Relaxed structures from a DFT study of Bi on C's site in C (Fd-3m)

They can include metastable forms and reference structures, such as a clean host or a free molecule. Learned potentials proposed many of the starting structures, and made any amorphous part.

A periodic cell (BiC279, atomic moments summing to 0.5 μB), relaxed in r2SCAN:
280
Lattice="0 -7.1195 10.6792 -7.1195 -10.6792 0 10.6792 0 -7.1195" pbc="T T T"
Bi 4.005 -10.238 -6.672
C 9.272 -1.407 -6.708
C 4.89 -7.545 -5.787
C 6.676 -5.777 -5.784
C 8.449 -4.01 -5.784
C 8.434 -0.445 -5.787
C 2.866 -9.098 -5.54
C 5.783 -6.668 -4.893
C 7.563 -4.894 -4.891
C 5.78 -3.116 -4.893
C 9.342 -3.12 -4.892
C 7.558 -1.338 -4.894
C 2.153 -10.201 -4.824
C 3.969 -8.382 -4.825
C 3.114 -11.122 -3.986
C 1.279 -9.339 -3.951
C 4.889 -9.343 -3.988
C 6.67 -7.564 -4.006
C 3.107 -7.508 -3.952
C 4.891 -5.774 -3.999
C 6.673 -4.002 -4.003
C 4.892 -2.227 -4.003
C 8.454 -2.224 -4.006
C 6.667 -0.446 -4
C 2.221 -12.015 -3.11
C 0.415 -10.232 -3.085
C 4.002 -10.231 -3.103
C 5.781 -8.451 -3.112
C 2.209 -8.44 -3.088
C 0.442 -6.669 -3.111
C 7.561 -6.675 -3.116
C 3.998 -6.644 -3.087
C 2.224 -4.888 -3.109
C 5.784 -4.89 -3.114
C 4.003 -3.113 -3.112
C 7.564 -3.114 -3.115
C 5.784 -1.338 -3.114
C 3.113 -12.908 -2.219
C -2.219 -11.124 -2.227
C 1.327 -11.124 -2.216
C 4.895 -11.123 -2.219
C -0.46 -9.342 -2.208
C 3.107 -9.339 -2.215
C 1.327 -7.555 -2.21
C 4.887 -7.556 -2.222
C -0.443 -5.782 -2.224
C 3.114 -5.768 -2.208
C 6.67 -5.784 -2.228
C 1.336 -4.007 -2.226
C 4.894 -4.002 -2.222
C 8.452 -4.005 -2.227
C 3.114 -2.223 -2.221
C 6.676 -2.226 -2.225
C 2.22 -13.795 -1.335
C 0.443 -12.016 -1.331
C 4.003 -12.007 -1.339
C -1.339 -10.232 -1.327
C 2.219 -10.232 -1.33
C 5.783 -10.231 -1.335
C 3.999 -8.451 -1.332
C 7.558 -8.455 -1.342
C -3.089 -8.44 -1.345
C 0.438 -8.45 -1.325
C -1.328 -6.667 -1.334
C 2.222 -6.667 -1.325
C 5.776 -6.675 -1.34
C 0.447 -4.895 -1.333
C 4.004 -4.889 -1.327
C 7.562 -4.895 -1.34
C 2.227 -3.118 -1.331
C 5.788 -3.116 -1.335
C 4.009 -1.336 -1.333
C 3.113 -14.681 -0.452
C 4.894 -12.889 -0.46
C 6.657 -7.564 -0.462
C 8.447 -5.787 -0.455
C 1.332 -12.906 -0.444
C -3.988 -11.122 -0.44
C -0.446 -11.124 -0.441
C 3.11 -11.122 -0.446
C -2.219 -9.339 -0.442
C 1.33 -9.342 -0.441
C 4.888 -9.343 -0.447
C -0.445 -7.559 -0.439
C 3.111 -7.562 -0.441
C -3.952 -7.508 -0.45
C -2.211 -5.769 -0.445
C 1.335 -5.782 -0.439
C 4.893 -5.785 -0.444
C -0.444 -4.01 -0.446
C 3.122 -4.008 -0.438
C 6.676 -4.007 -0.445
C 1.335 -2.241 -0.439
C 4.903 -2.23 -0.442
C 0.446 -13.797 0.445
C 4.005 -13.765 0.414
C -1.33 -12.016 0.447
C 2.22 -12.011 0.443
C 5.783 -12.006 0.437
C -3.103 -10.232 0.449
C 0.443 -10.232 0.447
C 3.999 -10.233 0.442
C 2.222 -8.453 0.447
C 5.774 -8.457 0.438
C -4.825 -8.381 0.412
C -1.333 -8.45 0.449
C 0.445 -6.672 0.45
C 4.003 -6.676 0.446
C 7.535 -6.68 0.414
C -3.087 -6.644 0.443
C -1.329 -4.89 0.446
C 5.789 -4.903 0.445
C 9.342 -4.895 0.439
C 0.448 -3.126 0.448
C 2.228 -4.897 0.45
C 4.035 -3.144 0.451
C 2.298 -1.407 0.482
C 1.335 -14.687 1.335
C -3.949 -12.958 1.344
C -0.443 -12.907 1.335
C 3.111 -12.896 1.327
C -2.215 -11.127 1.341
C 1.331 -11.121 1.334
C 4.887 -11.123 1.33
C 6.658 -9.351 1.326
C -3.99 -9.345 1.335
C -0.444 -9.341 1.338
C 3.111 -9.344 1.334
C -2.219 -7.557 1.337
C 1.334 -7.563 1.338
C 4.89 -7.567 1.332
C 8.399 -7.572 1.278
C -0.444 -5.784 1.339
C 3.116 -5.788 1.338
C 6.67 -5.791 1.327
C 10.235 -5.788 1.315
C 1.34 -4.015 1.343
C 4.91 -4.021 1.335
C -0.444 -2.243 1.335
C -5.533 -11.376 1.59
C 4.036 -15.502 2.151
C -1.329 -13.8 2.225
C 2.221 -13.789 2.221
C -3.087 -12.026 2.239
C 0.444 -12.011 2.223
C 3.999 -12.01 2.22
C -1.331 -10.232 2.228
C 2.222 -10.233 2.223
C 5.774 -10.24 2.22
C -3.112 -8.451 2.227
C 0.445 -8.453 2.227
C 4.002 -8.457 2.223
C 7.536 -8.469 2.21
C -1.333 -6.673 2.229
C 2.226 -6.677 2.227
C 5.781 -6.679 2.221
C 9.272 -6.71 2.152
C 0.446 -4.9 2.23
C 4.011 -4.905 2.227
C 7.561 -4.898 2.221
C 2.239 -3.143 2.241
C -6.641 -12.087 2.299
C -4.824 -10.267 2.298
C 1.317 -16.468 3.114
C -0.449 -14.683 3.113
C 3.113 -14.666 3.115
C -2.212 -12.91 3.121
C 1.328 -12.896 3.113
C 4.891 -12.896 3.11
C -0.444 -11.122 3.116
C 3.111 -11.122 3.112
C 6.657 -11.138 3.113
C 8.399 -9.399 3.109
C -2.219 -9.343 3.121
C 1.334 -9.343 3.114
C 4.889 -9.348 3.112
C -0.443 -7.563 3.117
C 3.115 -7.567 3.115
C 6.663 -7.571 3.109
C -2.228 -5.786 3.117
C 1.336 -5.789 3.119
C 4.896 -5.79 3.114
C -0.446 -4.014 3.122
C 3.123 -4.021 3.123
C -5.779 -12.96 3.171
C -3.951 -11.128 3.17
C -1.336 -15.575 4.002
C 2.152 -15.504 4.036
C -3.109 -13.798 4.008
C 0.416 -13.767 4.005
C 4 -13.78 4.003
C -4.882 -12.025 4.03
C -1.335 -12.01 4.009
C 2.221 -12.009 4.003
C 5.776 -12.017 4.003
C 7.533 -10.264 4.002
C -3.088 -10.235 4.034
C 0.445 -10.233 4.003
C 4.001 -10.236 4.002
C -1.333 -8.453 4.005
C 2.225 -8.456 4.003
C 5.779 -8.46 4.002
C 0.446 -6.677 4.006
C 4.007 -6.68 4.004
C 7.551 -6.677 4.001
C -1.338 -4.899 4.006
C 2.229 -4.905 4.011
C 0.447 -3.146 4.035
C -0.451 -16.463 4.893
C -2.222 -14.685 4.892
C 1.281 -14.63 4.897
C -3.997 -12.909 4.905
C -0.457 -12.892 4.893
C 3.108 -12.893 4.898
C -2.213 -11.122 4.907
C 1.333 -11.122 4.892
C 4.89 -11.123 4.895
C 6.664 -9.351 4.894
C -4.005 -9.342 4.897
C -0.444 -9.345 4.893
C 3.115 -9.347 4.892
C -2.229 -7.564 4.891
C 1.337 -7.567 4.893
C 4.894 -7.568 4.892
C -0.446 -5.788 4.894
C 3.119 -5.791 4.894
C 1.336 -4.022 4.909
C -3.108 -15.575 5.777
C 0.419 -15.562 5.794
C -4.891 -13.795 5.784
C -1.341 -13.79 5.784
C 2.211 -13.766 5.796
C -3.111 -12.014 5.79
C 0.44 -12.014 5.78
C 4.002 -12.008 5.787
C -1.331 -10.239 5.784
C 2.226 -10.235 5.782
C 0.446 -8.457 5.78
C 4.005 -8.458 5.782
C -1.338 -6.677 5.779
C 2.229 -6.679 5.781
C 5.788 -6.675 5.778
C 0.446 -4.903 5.788
C -2.211 -16.464 6.66
C -3.997 -14.68 6.663
C -0.455 -14.676 6.679
C -2.225 -12.904 6.674
C 1.329 -12.891 6.68
C -4.007 -11.121 6.671
C -0.443 -11.135 6.663
C 3.113 -11.12 6.677
C -2.232 -9.35 6.661
C 1.335 -9.35 6.667
C -0.449 -7.57 6.663
C 3.121 -7.567 6.667
C 1.338 -5.787 6.668
C -3.085 -17.352 7.536
C -4.882 -15.564 7.538
C 0.444 -10.263 7.538
C -1.348 -8.468 7.537
C -1.335 -15.569 7.565
C -3.112 -13.791 7.561
C -1.335 -12.019 7.56
C -3.12 -10.237 7.558
C 2.227 -8.457 7.561
C 0.445 -6.678 7.552
C -3.951 -16.458 8.401
C -5.781 -14.63 8.398
C -4.002 -12.892 8.446
C -2.23 -11.134 8.446
C -0.449 -9.398 8.4
C 1.333 -7.564 8.438
C -2.215 -14.675 8.451
C -4.823 -17.32 9.274
C -4.886 -13.767 9.33
C -3.116 -12.013 9.34
C -1.346 -10.26 9.332
C 0.411 -8.526 9.275
C -5.536 -16.211 9.983
C -0.696 -7.813 9.985

A periodic cell (BiC127, charge +1), relaxed in HSE06:
128
Lattice="7.1195 -7.1195 0 7.1195 0 7.1195 0 -7.1195 7.1195" pbc="T T T"
C 4.861 -3.97 1.331
C 3.152 -2.261 1.332
C 6.462 -5.576 1.543
C 1.548 -0.662 1.55
C 3.99 -4.891 2.226
C 2.228 -3.13 2.227
C 7.586 -8.517 2.285
C 5.722 -6.654 2.284
C 6.677 -7.564 3.131
C 4.861 -5.786 3.148
C 8.453 -5.788 3.131
C 3.115 -4.006 3.111
C 6.678 -3.97 3.148
C 1.336 -2.261 3.148
C 4.898 -2.224 3.111
C 3.152 -0.445 3.148
C 7.566 -10.234 4.003
C 5.782 -8.456 4.008
C 9.348 -8.459 4.017
C 4.004 -6.673 4.002
C 7.563 -6.675 4.015
C 2.228 -4.891 3.987
C 5.781 -4.892 4.016
C 4.005 -3.115 4.002
C 6.677 -9.343 4.894
C 4.897 -7.564 4.894
C 8.456 -7.566 4.9
C 3.152 -5.785 4.857
C 6.675 -5.784 4.9
C 10.234 -5.786 4.894
C 1.336 -3.969 4.857
C 4.898 -4.006 4.894
C 8.455 -4.007 4.894
C 6.678 -2.26 4.857
C 3.115 -2.224 4.894
C 4.861 -0.444 4.857
C 7.586 -11.952 5.719
C 2.287 -6.65 5.718
C 5.783 -10.23 5.781
C 9.348 -10.22 5.778
C 4.008 -8.456 5.782
C 7.563 -8.452 5.785
C 11.11 -8.458 5.779
C 5.786 -6.676 5.785
C 9.341 -6.674 5.785
C 4.019 -4.891 5.778
C 7.565 -4.897 5.785
C 5.78 -3.129 5.779
C 1.549 -5.568 6.454
C 6.461 -0.654 6.462
C 6.677 -11.107 6.673
C 4.897 -9.343 6.673
C 8.456 -9.338 6.671
C 3.133 -7.562 6.675
C 6.677 -7.564 6.673
C 10.228 -7.565 6.672
C 4.903 -5.784 6.672
C 8.455 -5.786 6.673
C 11.997 -5.786 6.674
C 3.152 -3.969 6.673
C 6.675 -4.012 6.672
C 10.233 -4.007 6.673
C 4.861 -2.26 6.674
C 8.453 -2.242 6.675
C 9.407 -11.951 7.537
C 12.841 -8.516 7.541
Bi 7.572 -13.794 7.563
C 5.721 -11.953 7.584
C 4.004 -10.235 7.563
C 7.564 -10.222 7.562
C 11.124 -10.234 7.561
C 2.287 -8.518 7.588
C 5.786 -8.452 7.561
C 9.341 -8.452 7.563
C 4.017 -6.675 7.562
C 7.564 -6.675 7.562
C 11.111 -6.675 7.562
C 5.786 -4.897 7.563
C 9.341 -4.897 7.562
C 7.564 -3.127 7.563
C 8.453 -11.107 8.449
C 3.133 -5.787 8.45
C 6.675 -9.338 8.452
C 10.233 -9.343 8.451
C 4.903 -7.565 8.453
C 8.455 -7.564 8.451
C 11.997 -7.563 8.451
C 6.677 -5.786 8.451
C 10.228 -5.784 8.453
C 4.897 -4.007 8.451
C 8.456 -4.012 8.453
C 6.677 -2.243 8.451
C 11.128 -12.014 9.343
C 5.78 -10.221 9.345
C 9.345 -10.23 9.343
C 12.902 -10.239 9.344
C 4.019 -8.459 9.346
C 7.565 -8.452 9.339
C 11.118 -8.456 9.343
C 5.786 -6.674 9.34
C 9.341 -6.675 9.339
C 7.563 -4.897 9.34
C 9.406 -13.819 9.406
C 7.54 -11.952 9.405
C 10.235 -11.125 10.231
C 8.455 -9.343 10.23
C 12.015 -9.345 10.232
C 6.675 -7.565 10.225
C 10.234 -7.564 10.23
C 4.897 -5.786 10.23
C 8.456 -5.784 10.225
C 6.677 -4.006 10.23
C 11.124 -13.796 11.123
C 9.345 -12.014 11.127
C 12.902 -12.013 11.117
C 7.563 -10.235 11.122
C 11.123 -10.235 11.122
C 5.78 -8.458 11.108
C 9.345 -8.456 11.117
C 7.564 -6.674 11.109
C 12.015 -11.125 12.012
C 10.235 -9.344 12.012
C 8.453 -7.562 11.994
C 6.677 -5.786 11.994
C 12.841 -13.815 12.84
C 7.54 -8.517 12.839
C 11.118 -12.013 12.9
C 9.345 -10.239 12.901

A periodic cell (BiC127, net moment 1 μB), relaxed in HSE06:
128
Lattice="7.1195 -7.1195 0 7.1195 0 7.1195 0 -7.1195 7.1195" pbc="T T T"
C 4.859 -3.965 1.336
C 3.148 -2.256 1.329
C 1.559 -0.66 1.548
C 6.432 -5.525 1.593
C 3.989 -4.888 2.23
C 2.228 -3.127 2.226
C 7.59 -8.508 2.276
C 5.722 -6.64 2.288
C 6.679 -7.558 3.125
C 8.454 -5.785 3.128
C 3.112 -4.006 3.111
C 1.334 -2.256 3.144
C 4.897 -2.222 3.109
C 3.148 -0.442 3.143
C 4.859 -5.781 3.152
C 6.678 -3.966 3.152
C 7.569 -10.235 4.002
C 5.786 -8.454 4.005
C 9.347 -8.458 4.015
C 4.003 -6.671 4.005
C 7.565 -6.673 4.014
C 2.228 -4.891 3.99
C 5.778 -4.887 4.019
C 4.003 -3.115 4.002
C 6.678 -9.343 4.894
C 4.898 -7.563 4.894
C 8.457 -7.564 4.899
C 3.148 -5.788 4.862
C 6.675 -5.782 4.899
C 10.238 -5.786 4.894
C 1.334 -3.974 4.861
C 4.897 -4.009 4.896
C 8.457 -4.006 4.894
C 6.678 -2.264 4.853
C 3.112 -2.224 4.894
C 4.859 -0.449 4.852
C 7.59 -11.961 5.729
C 2.282 -6.649 5.725
C 5.786 -10.232 5.783
C 9.347 -10.222 5.779
C 4.01 -8.455 5.782
C 7.565 -8.452 5.785
C 11.108 -8.462 5.775
C 5.787 -6.675 5.785
C 9.344 -6.674 5.785
C 4.017 -4.892 5.779
C 7.566 -4.897 5.784
C 5.778 -3.132 5.774
C 6.432 -0.706 6.411
C 1.559 -5.57 6.457
C 6.679 -11.112 6.679
C 4.898 -9.343 6.674
C 8.457 -9.338 6.672
C 3.132 -7.563 6.674
C 6.678 -7.564 6.673
C 10.233 -7.566 6.671
C 4.903 -5.784 6.671
C 8.457 -5.785 6.673
C 12.01 -5.79 6.677
C 3.148 -3.974 6.675
C 6.675 -4.012 6.669
C 10.238 -4.007 6.674
C 4.859 -2.265 6.669
C 8.454 -2.24 6.672
C 9.402 -11.957 7.536
C 12.841 -8.521 7.527
Bi 7.514 -13.794 7.563
C 5.721 -11.948 7.597
C 4.003 -10.232 7.566
C 7.565 -10.223 7.564
C 11.122 -10.237 7.558
C 2.283 -8.511 7.588
C 5.788 -8.453 7.562
C 9.344 -8.452 7.563
C 4.017 -6.675 7.562
C 7.566 -6.675 7.562
C 11.118 -6.675 7.562
C 5.787 -4.897 7.562
C 9.344 -4.897 7.562
C 7.565 -3.127 7.56
C 12.01 -7.56 8.447
C 3.132 -5.787 8.45
C 6.679 -2.238 8.445
C 8.454 -11.109 8.452
C 6.675 -9.338 8.455
C 10.238 -9.343 8.451
C 4.903 -7.566 8.453
C 8.457 -7.564 8.451
C 6.678 -5.786 8.451
C 10.233 -5.783 8.454
C 4.898 -4.006 8.451
C 8.457 -4.011 8.452
C 11.129 -12.014 9.342
C 5.778 -10.218 9.35
C 9.347 -10.23 9.342
C 12.906 -10.237 9.341
C 4.017 -8.458 9.345
C 7.566 -8.453 9.34
C 11.125 -8.453 9.341
C 5.787 -6.675 9.34
C 9.344 -6.675 9.34
C 7.565 -4.897 9.34
C 9.402 -13.82 9.399
C 7.535 -11.945 9.412
C 10.237 -11.125 10.232
C 8.457 -9.343 10.231
C 12.019 -9.343 10.23
C 6.675 -7.568 10.225
C 10.238 -7.563 10.23
C 4.898 -5.786 10.231
C 8.457 -5.785 10.226
C 6.678 -4.006 10.231
C 11.122 -13.798 11.119
C 9.347 -12.014 11.127
C 12.905 -12.015 11.119
C 7.564 -10.235 11.122
C 11.127 -10.234 11.122
C 5.778 -8.462 11.105
C 9.347 -8.455 11.117
C 7.565 -6.677 11.11
C 12.019 -11.126 12.013
C 10.237 -9.344 12.012
C 8.454 -7.565 11.996
C 6.679 -5.791 11.999
C 12.841 -13.829 12.836
C 7.535 -8.525 12.831
C 11.126 -12.016 12.903
C 9.347 -10.239 12.902

A periodic cell (BiC127, charge -1), relaxed in HSE06:
128
Lattice="7.1195 -7.1195 0 7.1195 0 7.1195 0 -7.1195 7.1195" pbc="T T T"
C 4.853 -3.953 1.35
C 3.14 -2.247 1.332
C 1.557 -0.646 1.541
C 6.393 -5.463 1.653
C 3.983 -4.878 2.24
C 2.222 -3.12 2.23
C 7.588 -8.495 2.272
C 5.716 -6.617 2.301
C 6.675 -7.548 3.125
C 8.453 -5.777 3.129
C 3.105 -4.002 3.117
C 1.329 -2.249 3.145
C 4.894 -2.214 3.111
C 3.14 -0.436 3.143
C 4.853 -5.768 3.165
C 6.677 -3.957 3.161
C 7.564 -10.231 4.007
C 9.342 -8.454 4.015
C 5.784 -8.447 4.008
C 3.997 -6.664 4.014
C 7.563 -6.666 4.016
C 2.222 -4.888 3.999
C 5.772 -4.878 4.028
C 3.998 -3.111 4.007
C 4.853 -0.453 4.849
C 6.675 -9.339 4.898
C 4.895 -7.558 4.898
C 8.455 -7.56 4.901
C 3.139 -5.787 4.871
C 6.672 -5.776 4.904
C 10.239 -5.782 4.898
C 1.328 -3.974 4.869
C 4.894 -4.008 4.903
C 8.457 -4.001 4.897
C 6.678 -2.265 4.853
C 3.106 -2.221 4.897
C 7.587 -11.966 5.742
C 2.273 -6.646 5.738
C 5.785 -10.229 5.791
C 9.342 -10.222 5.783
C 11.104 -8.463 5.774
C 4.007 -8.45 5.788
C 7.563 -8.448 5.789
C 5.784 -6.67 5.789
C 9.345 -6.671 5.788
C 4.009 -4.889 5.785
C 7.564 -4.893 5.788
C 5.772 -3.132 5.774
C 6.398 -0.754 6.363
C 1.554 -5.579 6.474
C 6.674 -11.112 6.69
C 4.895 -9.34 6.679
C 8.455 -9.336 6.678
C 3.124 -7.56 6.678
C 6.676 -7.56 6.678
C 10.236 -7.564 6.674
C 4.899 -5.781 6.677
C 8.457 -5.781 6.677
C 12.024 -5.789 6.686
C 3.139 -3.976 6.682
C 6.672 -4.008 6.671
C 10.239 -4.003 6.678
C 4.853 -2.269 6.664
C 8.454 -2.234 6.673
C 9.393 -11.962 7.542
C 12.835 -8.526 7.512
Bi 7.446 -13.791 7.57
C 5.715 -11.935 7.621
C 3.997 -10.224 7.573
C 7.563 -10.221 7.571
C 11.116 -10.238 7.56
C 2.274 -8.5 7.592
C 5.784 -8.448 7.568
C 9.345 -8.449 7.567
C 4.01 -6.671 7.567
C 7.565 -6.671 7.567
C 11.126 -6.671 7.566
C 5.784 -4.893 7.566
C 9.345 -4.893 7.566
C 7.563 -3.12 7.562
C 12.024 -7.552 8.447
C 6.675 -2.229 8.444
C 8.453 -11.108 8.46
C 6.672 -9.333 8.462
C 10.239 -9.339 8.455
C 4.899 -7.561 8.457
C 8.457 -7.561 8.456
C 3.124 -5.782 8.455
C 6.675 -5.782 8.455
C 10.235 -5.778 8.459
C 4.895 -4.002 8.454
C 8.455 -4.006 8.455
C 11.127 -12.011 9.346
C 9.346 -10.225 9.346
C 12.904 -10.231 9.343
C 4.01 -8.453 9.349
C 7.564 -8.449 9.345
C 11.131 -8.446 9.342
C 5.784 -6.672 9.345
C 9.345 -6.671 9.345
C 7.562 -4.893 9.345
C 9.393 -13.816 9.395
C 7.529 -11.934 9.423
C 5.772 -10.209 9.36
C 10.236 -11.12 10.236
C 8.457 -9.34 10.236
C 12.019 -9.337 10.233
C 6.672 -7.566 10.229
C 10.239 -7.559 10.235
C 4.895 -5.783 10.236
C 8.455 -5.782 10.231
C 6.674 -4.002 10.236
C 11.117 -13.797 11.119
C 9.346 -12.011 11.131
C 12.904 -12.014 11.126
C 7.563 -10.231 11.126
C 11.126 -10.231 11.126
C 5.772 -8.463 11.106
C 9.346 -8.45 11.122
C 7.563 -6.675 11.117
C 12.019 -11.124 12.02
C 10.237 -9.341 12.016
C 8.453 -7.564 12.004
C 6.674 -5.793 12.008
C 12.836 -13.843 12.832
C 7.529 -8.527 12.83
C 11.131 -12.015 12.911
C 9.346 -10.236 12.906

A periodic cell (BiC127, charge +1), relaxed in DD-RSH-CAM:
128
Lattice="7.1195 -7.1195 0 7.1195 0 7.1195 0 -7.1195 7.1195" pbc="T T T"
C 4.861 -3.97 1.33
C 3.152 -2.261 1.331
C 6.461 -5.576 1.543
C 1.549 -0.663 1.551
C 3.99 -4.891 2.226
C 2.228 -3.13 2.227
C 7.587 -8.517 2.285
C 5.722 -6.653 2.284
C 6.678 -7.563 3.131
C 4.861 -5.787 3.148
C 8.453 -5.788 3.131
C 3.115 -4.006 3.111
C 6.678 -3.97 3.148
C 1.335 -2.261 3.148
C 4.898 -2.223 3.111
C 3.152 -0.444 3.148
C 7.566 -10.234 4.003
C 5.782 -8.456 4.008
C 9.348 -8.459 4.017
C 4.004 -6.673 4.002
C 7.563 -6.675 4.016
C 2.228 -4.891 3.988
C 5.781 -4.892 4.016
C 4.005 -3.115 4.002
C 6.677 -9.343 4.894
C 4.897 -7.564 4.894
C 8.456 -7.566 4.9
C 3.152 -5.786 4.857
C 6.675 -5.784 4.9
C 10.234 -5.786 4.894
C 1.335 -3.969 4.857
C 4.898 -4.006 4.894
C 8.455 -4.007 4.894
C 6.678 -2.26 4.857
C 3.115 -2.224 4.894
C 4.861 -0.443 4.857
C 7.587 -11.952 5.719
C 2.287 -6.649 5.718
C 5.783 -10.23 5.781
C 9.348 -10.22 5.778
C 4.008 -8.456 5.782
C 7.563 -8.452 5.785
C 11.11 -8.458 5.779
C 5.786 -6.676 5.785
C 9.341 -6.674 5.785
C 4.019 -4.891 5.778
C 7.565 -4.897 5.785
C 5.781 -3.129 5.779
C 1.55 -5.567 6.453
C 6.461 -0.655 6.461
C 6.678 -11.107 6.674
C 4.898 -9.343 6.673
C 8.456 -9.337 6.671
C 3.133 -7.562 6.675
C 6.677 -7.564 6.673
C 10.228 -7.565 6.672
C 4.903 -5.784 6.672
C 8.455 -5.786 6.673
C 11.997 -5.787 6.674
C 3.152 -3.97 6.674
C 6.675 -4.012 6.672
C 10.234 -4.007 6.673
C 4.861 -2.26 6.675
C 8.453 -2.243 6.675
C 9.407 -11.951 7.536
C 12.841 -8.516 7.54
Bi 7.572 -13.794 7.563
C 5.721 -11.953 7.584
C 4.004 -10.235 7.564
C 7.563 -10.222 7.562
C 11.124 -10.234 7.56
C 2.287 -8.518 7.589
C 5.786 -8.452 7.561
C 9.341 -8.452 7.563
C 4.017 -6.675 7.562
C 7.564 -6.675 7.562
C 11.111 -6.675 7.562
C 5.786 -4.897 7.563
C 9.341 -4.897 7.562
C 7.564 -3.128 7.563
C 8.453 -11.107 8.449
C 3.133 -5.788 8.449
C 6.675 -9.338 8.452
C 10.234 -9.343 8.451
C 4.903 -7.565 8.453
C 8.455 -7.564 8.451
C 11.997 -7.563 8.45
C 6.677 -5.786 8.451
C 10.228 -5.784 8.453
C 4.897 -4.007 8.451
C 8.456 -4.012 8.453
C 6.678 -2.243 8.451
C 11.128 -12.014 9.343
C 5.781 -10.221 9.345
C 9.344 -10.23 9.343
C 12.902 -10.239 9.344
C 4.019 -8.459 9.346
C 7.564 -8.452 9.339
C 11.118 -8.456 9.343
C 5.786 -6.674 9.339
C 9.341 -6.676 9.339
C 7.563 -4.897 9.34
C 9.406 -13.82 9.406
C 7.539 -11.952 9.405
C 10.235 -11.125 10.231
C 8.455 -9.343 10.23
C 12.015 -9.344 10.232
C 6.675 -7.565 10.225
C 10.234 -7.564 10.23
C 4.897 -5.786 10.23
C 8.456 -5.784 10.224
C 6.677 -4.006 10.23
C 11.124 -13.796 11.123
C 9.344 -12.014 11.127
C 12.902 -12.013 11.117
C 7.563 -10.235 11.122
C 11.123 -10.235 11.122
C 5.781 -8.458 11.108
C 9.344 -8.455 11.117
C 7.564 -6.674 11.109
C 12.015 -11.125 12.012
C 10.235 -9.344 12.012
C 8.453 -7.562 11.994
C 6.678 -5.786 11.994
C 12.841 -13.816 12.84
C 7.539 -8.517 12.839
C 11.118 -12.013 12.9
C 9.344 -10.239 12.901

A periodic cell (BiC127, net moment 1 μB), relaxed in DD-RSH-CAM:
128
Lattice="7.1195 -7.1195 0 7.1195 0 7.1195 0 -7.1195 7.1195" pbc="T T T"
C 4.859 -3.965 1.337
C 3.149 -2.257 1.328
C 6.429 -5.524 1.594
C 1.562 -0.663 1.551
C 3.988 -4.887 2.23
C 2.228 -3.127 2.226
C 7.591 -8.508 2.277
C 5.721 -6.639 2.29
C 6.679 -7.558 3.125
C 8.455 -5.784 3.129
C 3.111 -4.006 3.112
C 1.333 -2.257 3.145
C 4.896 -2.22 3.109
C 3.15 -0.441 3.145
C 4.859 -5.78 3.153
C 6.677 -3.965 3.152
C 7.568 -10.235 4.003
C 5.785 -8.454 4.005
C 9.347 -8.458 4.014
C 4.004 -6.672 4.003
C 7.565 -6.673 4.014
C 2.227 -4.891 3.99
C 5.778 -4.887 4.02
C 4.003 -3.115 4.002
C 6.679 -9.342 4.895
C 4.899 -7.562 4.895
C 8.458 -7.564 4.897
C 3.15 -5.788 4.86
C 6.675 -5.782 4.899
C 10.236 -5.787 4.896
C 1.334 -3.972 4.86
C 4.896 -4.01 4.896
C 8.455 -4.007 4.895
C 6.677 -2.265 4.853
C 3.111 -2.224 4.893
C 4.858 -0.451 4.852
C 7.591 -11.96 5.728
C 2.284 -6.647 5.724
C 5.786 -10.232 5.783
C 9.347 -10.222 5.779
C 4.01 -8.456 5.782
C 7.566 -8.451 5.785
C 11.107 -8.463 5.775
C 5.788 -6.674 5.785
C 9.342 -6.675 5.786
C 4.016 -4.892 5.779
C 7.564 -4.899 5.786
C 5.777 -3.133 5.774
C 6.43 -0.706 6.411
C 1.561 -5.568 6.454
C 6.679 -11.112 6.679
C 4.9 -9.342 6.675
C 8.457 -9.339 6.672
C 3.132 -7.562 6.675
C 6.678 -7.564 6.673
C 10.233 -7.566 6.67
C 4.903 -5.784 6.671
C 8.457 -5.785 6.674
C 12.011 -5.79 6.677
C 3.15 -3.973 6.676
C 6.675 -4.011 6.669
C 10.236 -4.008 6.675
C 4.859 -2.266 6.668
C 8.454 -2.241 6.672
C 9.403 -11.957 7.534
C 12.84 -8.522 7.526
Bi 7.519 -13.795 7.561
C 5.72 -11.947 7.598
C 4.004 -10.233 7.565
C 7.565 -10.224 7.564
C 11.123 -10.235 7.559
C 2.283 -8.513 7.589
C 5.788 -8.451 7.564
C 9.343 -8.451 7.561
C 4.016 -6.674 7.562
C 7.566 -6.675 7.562
C 11.118 -6.675 7.562
C 5.788 -4.898 7.561
C 9.343 -4.898 7.564
C 7.565 -3.126 7.56
C 12.011 -7.559 8.447
C 4.9 -4.007 8.449
C 6.679 -2.238 8.446
C 8.455 -11.11 8.452
C 6.675 -9.339 8.455
C 10.236 -9.341 8.45
C 4.902 -7.565 8.453
C 8.457 -7.564 8.451
C 3.132 -5.787 8.451
C 6.678 -5.785 8.451
C 10.233 -5.783 8.454
C 8.457 -4.01 8.452
C 11.13 -12.013 9.343
C 9.347 -10.229 9.343
C 12.904 -10.237 9.342
C 4.016 -8.458 9.345
C 7.564 -8.451 9.339
C 11.126 -8.453 9.34
C 5.789 -6.676 9.338
C 9.343 -6.674 9.339
C 7.566 -4.898 9.339
C 9.402 -13.821 9.4
C 7.534 -11.944 9.413
C 5.778 -10.216 9.351
C 10.237 -11.125 10.231
C 8.456 -9.342 10.229
C 12.018 -9.342 10.23
C 6.675 -7.568 10.226
C 10.237 -7.563 10.229
C 4.9 -5.788 10.23
C 8.457 -5.785 10.227
C 6.679 -4.007 10.229
C 11.123 -13.797 11.121
C 9.347 -12.013 11.128
C 12.905 -12.015 11.119
C 7.564 -10.234 11.122
C 11.127 -10.235 11.122
C 5.778 -8.463 11.105
C 9.347 -8.455 11.117
C 7.565 -6.677 11.111
C 12.019 -11.127 12.014
C 10.237 -9.344 12.012
C 8.454 -7.565 11.997
C 6.679 -5.791 11.999
C 12.84 -13.83 12.834
C 7.534 -8.525 12.83
C 11.125 -12.017 12.904
C 9.348 -10.24 12.901
